Relaxed structures: B6P

In B6P, one P atom in 4 was replaced by C, S or Pb. All runs used one cell of 28 atoms, in which the atoms and the lattice relaxed.

C substituting for P in B6P (R-3m), 1 in 4, spin-polarized, relaxed in r2SCAN (VASP):
{"group": "R3m", "cell": {"a": 5.883, "c": 23.296}, "sites": [["B", "9b", 0.0111, 0.5055, 0.8503], ["B", "9b", 0.0138, 0.5069, 0.6508], ["B", "9b", 0.0189, 0.5094, 0.1541], ["B", "9b", 0.1033, 0.2065, 0.5587], ["B", "9b", 0.1046, 0.2092, 0.0582], ["B", "9b", 0.1764, 0.3529, 0.6801], ["B", "9b", 0.2061, 0.1031, 0.941], ["B", "9b", 0.209, 0.1045, 0.4432], ["C", "3a", 0, 0, 0.2029], ["P", "3a", 0, 0, 0.287], ["P", "3a", 0, 0, 0.703], ["P", "3a", 0, 0, 0.7979]]}

C substituting for P in B6P (R-3m), 1 in 4, spin-polarized, relaxed in PBE (VASP):
{"group": "R3m", "cell": {"a": 5.895, "c": 23.352}, "sites": [["B", "9b", 0.02, 0.51, 0.6533], ["B", "9b", 0.103, 0.2061, 0.059], ["B", "9b", 0.1045, 0.209, 0.5568], ["B", "9b", 0.1722, 0.3444, 0.483], ["B", "9b", 0.1737, 0.3474, 0.6825], ["B", "9b", 0.1764, 0.3528, 0.1792], ["B", "9b", 0.2064, 0.1032, 0.4412], ["B", "9b", 0.2092, 0.1046, 0.9418], ["C", "3a", 0, 0, 0.7974], ["P", "3a", 0, 0, 0.202], ["P", "3a", 0, 0, 0.2971], ["P", "3a", 0, 0, 0.7132]]}

Pb substituting for P in B6P (R-3m), 1 in 4, relaxed in r2SCAN (VASP):
{"group": "R3m", "cell": {"a": 6.101, "c": 24.049}, "sites": [["B", "9b", 0.0246, 0.5123, 0.6515], ["B", "9b", 0.052, 0.526, 0.1557], ["B", "9b", 0.1037, 0.2075, 0.0579], ["B", "9b", 0.1039, 0.2078, 0.5609], ["B", "9b", 0.1787, 0.3575, 0.1835], ["B", "9b", 0.1794, 0.3588, 0.6788], ["B", "9b", 0.2048, 0.1024, 0.9407], ["B", "9b", 0.2102, 0.1051, 0.4414], ["P", "3a", 0, 0, 0.2039], ["P", "3a", 0, 0, 0.2978], ["P", "3a", 0, 0, 0.692], ["Pb", "3a", 0, 0, 0.7946]]}

Pb substituting for P in B6P (R-3m), 1 in 4, relaxed in PBE (VASP):
{"group": "R3m", "cell": {"a": 6.117, "c": 24.093}, "sites": [["B", "9b", 0.0244, 0.5122, 0.1497], ["B", "9b", 0.026, 0.513, 0.6545], ["B", "9b", 0.1022, 0.2045, 0.0593], ["B", "9b", 0.105, 0.2101, 0.5586], ["B", "9b", 0.1792, 0.3584, 0.6818], ["B", "9b", 0.193, 0.386, 0.1776], ["B", "9b", 0.2073, 0.1037, 0.9421], ["B", "9b", 0.2077, 0.1038, 0.439], ["P", "3a", 0, 0, 0.3086], ["P", "3a", 0, 0, 0.702], ["P", "3a", 0, 0, 0.7961], ["Pb", "3a", 0, 0, 0.2056]]}
